Computed properties of Cu2ZnSnSeSTe2 (Cm)

This crystal was modelled from Cu2ZnSiS2Te2 (Fmm2) by replacing 50% of the S by Se in an ordered pattern, then replacing Si by Sn.

We optimised the atoms and lattice with plane-wave r2SCAN in our DFT code, keeping the symmetry. For comparison we relaxed it with PBEsol (our DFT code), the machine-learned potential MACE-MPA-0 and the hybrid HSE06 (our DFT code).

Computing times, on virtual CPUs of a shared AMD EPYC server
Method | k-points | One run
r2SCAN (our DFT code) | 8×8×8 | 3.3 min on 2 CPUs
PBEsol (our DFT code) | 8×8×8 | 3.5 min on 1 CPU
r2SCAN+D3(BJ)-ATM (our DFT code) | 8×8×8 | 1.7 min on 2 CPUs
TASK (VASP) | 8×8×8 | not given
HSE06 (our DFT code) | 8×8×8 | 2.1 min on 16 CPUs
HISS (our DFT code) | 8×8×8 | 2 min on 16 CPUs
MACE-MPA-0 | n/a | under 1 s on 1 CPU
One run is the wall time to compute the 8-atom cell from scratch, at fixed geometry with those k-points, plus any analysis of its bands, orbitals and charges, which differs between methods.

The formation energy's elemental references include the S8 molecule. The density of states is a broadened average over interpolated bands, and can be 20% or more from the value at the Fermi level itself.

data_Cu2ZnSnSeSTe2
_symmetry_space_group_name_H-M 'Cm'
_symmetry_Int_Tables_number 8
_cell_length_a 8.198
_cell_length_b 8.329
_cell_length_c 7.126
_cell_angle_alpha 90
_cell_angle_beta 125.03
_cell_angle_gamma 90
loop_
_atom_site_label
_atom_site_fract_x
_atom_site_fract_y
_atom_site_fract_z
Sn1 0.7252 0 0.4387
Se1 0.3344 0 0.1784
S1 0.8494 0 0.1877
Cu1 0.2436 0.264 0.9864
Zn1 0.2042 0 0.4228
Te1 0.3617 0.2362 0.7237

Formation energy (eV/atom): r2SCAN gives −0.366, PBEsol gives −0.267, MACE-MPA-0 gives −0.318, HSE06 gives −0.420
Volume per atom (Å³): r2SCAN gives 24.90, PBEsol gives 24.33, MACE-MPA-0 gives 25.77, HSE06 gives 25.24
Bulk modulus (GPa): MACE-MPA-0 gives 49
Density of states at E_F (states/eV per atom): r2SCAN gives 0.08, PBEsol gives 0.12
Highest phonon at Γ (cm⁻¹): r2SCAN gives 284, PBEsol gives 284, MACE-MPA-0 gives 268

It has no band gap in r2SCAN, and the states at the Fermi level are mainly Te p and Cu d.

At 0 K, r2SCAN finds no imaginary vibration at the zone centre.